C8H6CrSe4 (P-1)

This crystal was built from C8H6CrO4 (P-1) by replacing O by Se.

How was it computed?
Our DFT code relaxed the cell in r2SCAN+rVV10, with our DFT code's soft PAW datasets, plane waves to 500 eV, Gaussian smearing of 0.02 eV. That geometry also served for G0W0@r2SCAN (VASP).

Computing times, on virtual CPUs of a shared AMD EPYC server
Method | k-points | One run
r2SCAN+rVV10 (our DFT code) | 4×4×2 | 52 s on 4 CPUs
r2SCAN+rVV10 (VASP) | 4×4×2 | not given
r2SCAN (our DFT code) | 4×4×2 | 62 s on 6 CPUs
TASK (GPAW) | 4×4×2 | not given
DD-RSH-CAM (VASP) | 2×2×1 | not given
HSE06 (our DFT code) | 3×3×2 | 76 s on 4 CPUs
G0W0@r2SCAN (VASP) | 3×2×1 | not given
evGW0@r2SCAN (VASP) | 2×2×1 | not given
One run is the wall time to compute the 38-atom cell from scratch, at fixed geometry with those k-points, plus any analysis of its bands, orbitals and charges, which differs between methods. One run of DD-RSH-CAM (VASP) leaves out the run for its permittivity. Semilocal runs correct the energies, forces and stresses of HSE06 (our DFT code) for a coarse k-mesh, and a single run's time leaves them out.

The G0W0@r2SCAN k-mesh misses a band edge, which was reached by a step of 0.10 eV along the r2SCAN+rVV10 bands. The properties listed below are for a state with no moment on Cr. The formation energy's elemental references include diamond-cubic C.

Where are the atoms?
The crystal is triclinic, P-1 (No. 2), with a = 7.158 Å, b = 7.541 Å, c = 12.150 Å, α = 84.1°, β = 81.4°, γ = 68.9°. Its sites are H 2i (0.080, 0.273, 0.1240), 2i (0.434, 0.196, 0.0438), 2i (0.459, 0.006, 0.7267), 2i (0.709, 0.067, 0.1639), 2i (0.242, 0.075, 0.3442), 2i (0.016, 0.764, 0.6751); C 2i (0.233, 0.570, 0.1389), 2i (0.452, 0.291, 0.3760), 2i (0.523, 0.487, 0.2165), 2i (0.143, 0.565, 0.3292), 2i (0.195, 0.198, 0.1778), 2i (0.403, 0.153, 0.1304), 2i (0.557, 0.079, 0.1971), 2i (0.141, 0.176, 0.2907); Se 2i (0.148, 0.775, 0.0578), 2i (0.702, 0.591, 0.1889), 2i (0.573, 0.240, 0.4913), 2i (0.032, 0.256, 0.5982); Cr 2i (0.331, 0.381, 0.2459).

What does the calculation predict?
Method | Band gap (eV) | Formation energy (eV/atom) | Volume per atom (Å³)
r2SCAN+rVV10 | 1.84 | 0.424 | 15.89
G0W0@r2SCAN | 2.79 | n/a | n/a

In r2SCAN+rVV10 the gap is indirect; the valence edge is mainly Se p and Cr d. The self-consistent evGW0@r2SCAN in the program VASP gives a band gap of 2.93 eV. Local-orbital LDA in the program CP2K disagrees on the volume per atom, giving 14.24 Å³. mBJ in the program VASP has no result, as it failed a test of convergence.

What is known of its stability?
At 0 K, rVV10 in our DFT code finds no imaginary vibration at the zone centre. In r2SCAN+rVV10 it is unstable against its elements.